Relaxed structures: CrHf2CN2

The amount of Pb in CrHf2CN2 was varied, by putting it in place of one Hf atom (next to 3 C and 3 N) in cells of 24 and 12 atoms. In each cell the atoms and the lattice relaxed.

Pb substituting for Hf (next to 3 C and 3 N) in CrHf2CN2 (P3m1), 12.5% Pb, spin-polarized, relaxed in PBEsol:
{"group": "P3m1", "cell": {"a": 6.395, "c": 7.516}, "sites": [["C", "1c", "2/3", "1/3", 0.8585], ["C", "3d", 0.1717, 0.3433, 0.8672], ["Cr", "1b", "1/3", "2/3", 0.001], ["Cr", "3d", 0.3375, 0.1687, 0.9929], ["Hf", "1c", "2/3", "1/3", 0.3022], ["Hf", "3d", 0.1667, 0.3333, 0.3147], ["Hf", "3d", 0.5003, 0.0006, 0.6849], ["N", "1a", 0, 0, 0.1652], ["N", "1b", "1/3", "2/3", 0.4959], ["N", "3d", 0.0069, 0.5034, 0.1607], ["N", "3d", 0.3571, 0.1786, 0.4781], ["Pb", "1a", 0, 0, 0.6817]]}

Pb substituting for Hf (next to 3 C and 3 N) in CrHf2CN2 (P3m1), 25% Pb, spin-polarized, relaxed in PBEsol:
12
Lattice="1.592 -2.7573 0 -3.1839 0 0 0 0 -15.9299" pbc="T T T"
Cr 0 0 -15.673
C 0 -1.838 -14.692
Hf -1.592 -0.919 -13.421
N 0 0 -12.003
Hf 0 -1.838 -10.686
N -1.592 -0.919 -9.599
Cr 0 0 -8.17
C 0 -1.838 -7.441
Pb -1.592 -0.919 -5.381
N 0 0 -3.309
Hf 0 -1.838 -2.215
N -1.592 -0.919 -0.954
